Relaxed structures: Cu2NiSn

A uniaxial stress strained Cu2NiSn along [100]. Positive strain is tensile. Indices refer to the conventional cell of the ordered crystal (Pm). The atoms and the rest of the lattice relaxed, so that the only stress is the imposed one.

Cu2NiSn (Pm), -1% uniaxial strain along [100], relaxed in PBEsol (VASP):
{"group": "Pm", "cell": {"a": 4.627, "b": 4.285, "c": 5.345, "beta": 90.48}, "sites": [["Cu", "1a", 0.308, 0, 0.504], ["Cu", "1a", 0.8458, 0, 0.755], ["Cu", "1b", 0.1544, 0.5, 0.2443], ["Cu", "1b", 0.1602, 0.5, 0.7529], ["Ni", "1a", 0.8397, 0, 0.2507], ["Ni", "1b", 0.6769, 0.5, 0.9922], ["Sn", "1a", 0.3475, 0, 0.0096], ["Sn", "1b", 0.6675, 0.5, 0.4912]]}

Cu2NiSn (Pm), -0.5% uniaxial strain along [100], relaxed in PBEsol (VASP):
{"group": "Pm", "cell": {"a": 4.651, "b": 4.278, "c": 5.334, "beta": 90.5}, "sites": [["Cu", "1a", 0.3073, 0, 0.504], ["Cu", "1a", 0.8468, 0, 0.7555], ["Cu", "1b", 0.1534, 0.5, 0.2445], ["Cu", "1b", 0.1595, 0.5, 0.7527], ["Ni", "1a", 0.8404, 0, 0.2506], ["Ni", "1b", 0.677, 0.5, 0.992], ["Sn", "1a", 0.3488, 0, 0.0096], ["Sn", "1b", 0.6667, 0.5, 0.4911]]}

Cu2NiSn (Pm), +0.5% uniaxial strain along [100], relaxed in PBEsol (VASP):
{"group": "Pm", "cell": {"a": 4.697, "b": 4.264, "c": 5.315, "beta": 90.52}, "sites": [["Cu", "1a", 0.3057, 0, 0.5039], ["Cu", "1a", 0.849, 0, 0.7564], ["Cu", "1b", 0.1513, 0.5, 0.245], ["Cu", "1b", 0.1583, 0.5, 0.7522], ["Ni", "1a", 0.8416, 0, 0.2504], ["Ni", "1b", 0.6776, 0.5, 0.9914], ["Sn", "1a", 0.3514, 0, 0.0096], ["Sn", "1b", 0.6651, 0.5, 0.491]]}

Cu2NiSn (Pm), +1% uniaxial strain along [100], relaxed in PBEsol (VASP):
{"group": "Pm", "cell": {"a": 4.721, "b": 4.257, "c": 5.306, "beta": 90.52}, "sites": [["Cu", "1a", 0.3048, 0, 0.5038], ["Cu", "1a", 0.8501, 0, 0.7568], ["Cu", "1b", 0.1503, 0.5, 0.2452], ["Cu", "1b", 0.1577, 0.5, 0.7521], ["Ni", "1a", 0.8421, 0, 0.2503], ["Ni", "1b", 0.678, 0.5, 0.9912], ["Sn", "1a", 0.3527, 0, 0.0096], ["Sn", "1b", 0.6644, 0.5, 0.491]]}

Cu2NiSn (Pm), +1% uniaxial strain along [100], other dimensions held, relaxed in PBEsol (VASP):
{"group": "Pm", "cell": {"a": 4.721, "b": 4.271, "c": 5.324, "beta": 90.53}, "sites": [["Cu", "1a", 0.3046, 0, 0.5038], ["Cu", "1a", 0.8499, 0, 0.7569], ["Cu", "1b", 0.1506, 0.5, 0.2449], ["Cu", "1b", 0.158, 0.5, 0.7523], ["Ni", "1a", 0.8418, 0, 0.2503], ["Ni", "1b", 0.6779, 0.5, 0.9913], ["Sn", "1a", 0.3523, 0, 0.0097], ["Sn", "1b", 0.6649, 0.5, 0.491]]}
